Relaxed structures: HgSe

In HgSe, every Hg atom was replaced by Mg, Zn or Cd. Each began in the structure of HgSe, and the atoms and the lattice relaxed within its symmetry.

HgSe (P3121), relaxed in SCAN (VASP):
{"group": "P3_121", "cell": {"a": 4.447, "c": 9.819}, "sites": [["Hg", "3a", 0, 0.7332, "2/3"], ["Se", "3b", 0, 0.4858, "1/6"]]}

HgSe (P3121), relaxed in LDA (CP2K):
{"group": "P3_121", "cell": {"a": 4.173, "c": 9.623}, "sites": [["Hg", "3a", 0, 0.6555, "2/3"], ["Se", "3b", 0, 0.5443, "1/6"]]}

MgSe (Fm-3m), relaxed in LDA (CP2K):
{"group": "Fm-3m", "cell": {"a": 5.443}, "sites": [["Mg", "4b", 0, 0, 0.5], ["Se", "4a", 0, 0, 0]]}

ZnSe (P6422), relaxed in PBEsol (VASP):
{"group": "P6_422", "cell": {"a": 3.947, "c": 8.978}, "sites": [["Se", "3d", 0, 0.5, "5/6"], ["Zn", "3c", 0, 0.5, "1/3"]]}

ZnSe (P6422), relaxed in SCAN (VASP):
{"group": "P6_422", "cell": {"a": 3.955, "c": 9.048}, "sites": [["Se", "3d", 0, 0.5, "5/6"], ["Zn", "3c", 0, 0.5, "1/3"]]}

ZnSe (P6422), relaxed in LDA (CP2K):
{"group": "P6_422", "cell": {"a": 3.917, "c": 8.898}, "sites": [["Se", "3d", 0, 0.5, "5/6"], ["Zn", "3c", 0, 0.5, "1/3"]]}

CdSe (P3121), relaxed in PBEsol (VASP) (doubtful):
{"group": "P3_121", "cell": {"a": 4.166, "c": 9.767}, "sites": [["Cd", "3a", 0, 0.5817, "2/3"], ["Se", "3b", 0, 0.5431, "1/6"]]}

CdSe (P3121), relaxed in SCAN (VASP):
{"group": "P3_121", "cell": {"a": 4.218, "c": 9.893}, "sites": [["Cd", "3a", 0, 0.5341, "2/3"], ["Se", "3b", 0, 0.5166, "1/6"]]}

CdSe (P3121), relaxed in LDA (CP2K):
{"group": "P3_121", "cell": {"a": 4.111, "c": 9.693}, "sites": [["Cd", "3a", 0, 0.6016, "2/3"], ["Se", "3b", 0, 0.556, "1/6"]]}

CdSe (P3121), held on the lattice of HgSe, relaxed in PBEsol (VASP):
{"group": "P3_121", "cell": {"a": 4.262, "c": 9.69}, "sites": [["Cd", "3a", 0, 0.5363, "2/3"], ["Se", "3b", 0, 0.5175, "1/6"]]}

CdSe (P3121), held on the lattice of HgSe, relaxed in SCAN (VASP):
{"group": "P3_121", "cell": {"a": 4.447, "c": 9.821}, "sites": [["Cd", "3a", 0, 0.5146, "2/3"], ["Se", "3b", 0, 0.5037, "1/6"]]}

CdSe (P3121), held on the lattice of HgSe, relaxed in LDA (CP2K):
{"group": "P3_121", "cell": {"a": 4.173, "c": 9.622}, "sites": [["Cd", "3a", 0, 0.5823, "2/3"], ["Se", "3b", 0, 0.5427, "1/6"]]}
